Orthorhombic Sr2BaCa3N2Sb2 from first principles

This crystal was derived from SrCa2NSb (P4/mmm) by replacing 25% of the Ca by Ba in an ordered pattern.

Method
Our DFT code relaxed the cell in r2SCAN, with our DFT code's soft PAW datasets, plane waves to 500 eV, Gaussian smearing of 0.02 eV. That geometry also served for the hybrid HSE06 (VASP). A copy was also relaxed with PBEsol (our DFT code).

Computing times, on virtual CPUs of a shared AMD EPYC server
Method | k-points | One run
r2SCAN (our DFT code) | 5×5×5 | 2.2 min on 1 CPU
PBEsol (our DFT code) | 5×5×5 | 49 s on 1 CPU
r2SCAN+D3(BJ)-ATM (our DFT code) | 5×5×5 | 44 s on 1 CPU
CAM-B3LYP (VASP) | 3×3×3 | not given
HSE06 (VASP) | 3×3×3 | not given
One run is the wall time to compute the 10-atom cell from scratch, at fixed geometry with those k-points, plus any analysis of its bands, orbitals and charges, which differs between methods.

Spin-orbit coupling is left out of the properties listed below, though the crystal holds Sb.

Structure
The crystal is orthorhombic (Fmmm). Its primitive cell in extended XYZ format, in Å:
10
Lattice="-4.9052 5.1447 0 -4.9052 -5.1447 0 4.9052 0 5.2119" pbc="T T T"
N 0 -0.139 2.606
N -4.905 0.139 2.606
Ba 0 2.572 2.606
Ca 0 -2.572 2.606
Ca 2.453 0 2.606
Ca -2.453 0 2.606
Sr 0 0 0
Sr -4.905 0 0
Sb -2.453 -2.572 0
Sb -2.453 2.572 0

Properties
Property | r2SCAN | HSE06 | PBEsol
Band gap (eV) | 0.38 | 0.74 | 0.00
Formation energy (eV/atom) | −1.153 | n/a | −1.026
Volume per atom (Å³) | 26.31 | n/a | 25.48
Bulk modulus (GPa) | 53 | n/a | 54
Harmonic-mean electron mass (m_e) | 0.168 | n/a | n/a
Harmonic-mean hole mass (m_e) | 0.27 | n/a | n/a

In r2SCAN the gap is direct in this ordered cell; the valence edge is mainly N p. CAM-B3LYP typically makes a semiconductor's gap 2.5 eV too wide. The hybrid CAM-B3LYP in the program VASP disagrees on the band gap, giving 3.17 eV.

Stability
At 0 K, PBEsol finds a vibration that is very soft or unstable. Its r2SCAN energy of mixing from SrCa2NSb and SrBa2NSb in the P4/mmm structure is +26 meV/atom.